Relaxed structures: In3GaTe2Se2

In In3GaTe2Se2, one Te atom in 8 (site 1 of 2) was replaced by As, Sb or Bi. All runs used one cell of 32 atoms, in which the atoms and the lattice relaxed.

In3GaTe2Se2 (P3m1), relaxed in PBE+D3(BJ) (VASP):
{"group": "P3m1", "cell": {"a": 4.123, "c": 17.02}, "sites": [["Ga", "1a", 0, 0, 0.3351], ["In", "1a", 0, 0, 0.1809], ["In", "1c", "2/3", "1/3", 0.6711], ["In", "1c", "2/3", "1/3", 0.8347], ["Se", "1a", 0, 0, 0.9077], ["Se", "1c", "2/3", "1/3", 0.3947], ["Te", "1a", 0, 0, 0.5829], ["Te", "1c", "2/3", "1/3", 0.0929]]}

As substituting for Te (site 1 of 2) in In3GaTe2Se2 (P3m1), 1 in 8, spin-polarized, relaxed in PBE+D3(BJ) (VASP):
{"group": "P3m1", "cell": {"a": 8.223, "c": 16.78}, "sites": [["As", "1a", 0, 0, 0.4192], ["Ga", "1a", 0, 0, 0.6616], ["Ga", "3d", 0.5002, 0.0004, 0.662], ["In", "1a", 0, 0, 0.8182], ["In", "1b", "1/3", "2/3", 0.1646], ["In", "1b", "1/3", "2/3", 0.3306], ["In", "3d", 0.3073, 0.1537, 0.3342], ["In", "3d", 0.332, 0.166, 0.1677], ["In", "3d", 0.5004, 0.0007, 0.8188], ["Se", "1a", 0, 0, 0.0909], ["Se", "1b", "1/3", "2/3", 0.6025], ["Se", "3d", 0.3328, 0.1664, 0.6016], ["Se", "3d", 0.5008, 0.0017, 0.0921], ["Te", "1b", "1/3", "2/3", 0.9077], ["Te", "3d", 0.3327, 0.1664, 0.9082], ["Te", "3d", 0.5016, 0.0032, 0.4171]]}

Sb substituting for Te (site 1 of 2) in In3GaTe2Se2 (P3m1), 1 in 8, spin-polarized, relaxed in PBE+D3(BJ) (VASP):
{"group": "P3m1", "cell": {"a": 8.233, "c": 16.92}, "sites": [["Ga", "1a", 0, 0, 0.6644], ["Ga", "3d", 0.0004, 0.5002, 0.6636], ["In", "1a", 0, 0, 0.8196], ["In", "1b", "1/3", "2/3", 0.1651], ["In", "1b", "1/3", "2/3", 0.33], ["In", "3d", 0.313, 0.1565, 0.3301], ["In", "3d", 0.3325, 0.1663, 0.1653], ["In", "3d", 0.5001, 0.0001, 0.8191], ["Sb", "1a", 0, 0, 0.4301], ["Se", "1a", 0, 0, 0.09], ["Se", "1b", "1/3", "2/3", 0.6037], ["Se", "3d", 0.333, 0.1665, 0.6043], ["Se", "3d", 0.5, 0, 0.0913], ["Te", "1b", "1/3", "2/3", 0.9075], ["Te", "3d", 0.3337, 0.1668, 0.9077], ["Te", "3d", 0.5022, 0.0045, 0.4152]]}

Bi substituting for Te (site 1 of 2) in In3GaTe2Se2 (P3m1), 1 in 8, spin-polarized, relaxed in PBE+D3(BJ) (VASP):
{"group": "P3m1", "cell": {"a": 8.184, "c": 17.208}, "sites": [["Bi", "1a", 0, 0, 0.4374], ["Ga", "1a", 0, 0, 0.6685], ["Ga", "3d", 0.0018, 0.5009, 0.6666], ["In", "1a", 0, 0, 0.8207], ["In", "1b", "1/3", "2/3", 0.1648], ["In", "1b", "1/3", "2/3", 0.3269], ["In", "3d", 0.0007, 0.5003, 0.819], ["In", "3d", 0.312, 0.156, 0.3257], ["In", "3d", 0.3316, 0.1658, 0.1638], ["Se", "1a", 0, 0, 0.0886], ["Se", "1b", "1/3", "2/3", 0.6053], ["Se", "3d", 0.0004, 0.5002, 0.0912], ["Se", "3d", 0.3328, 0.1664, 0.6073], ["Te", "1b", "1/3", "2/3", 0.9073], ["Te", "3d", 0.3348, 0.1674, 0.9072], ["Te", "3d", 0.5023, 0.0046, 0.4127]]}
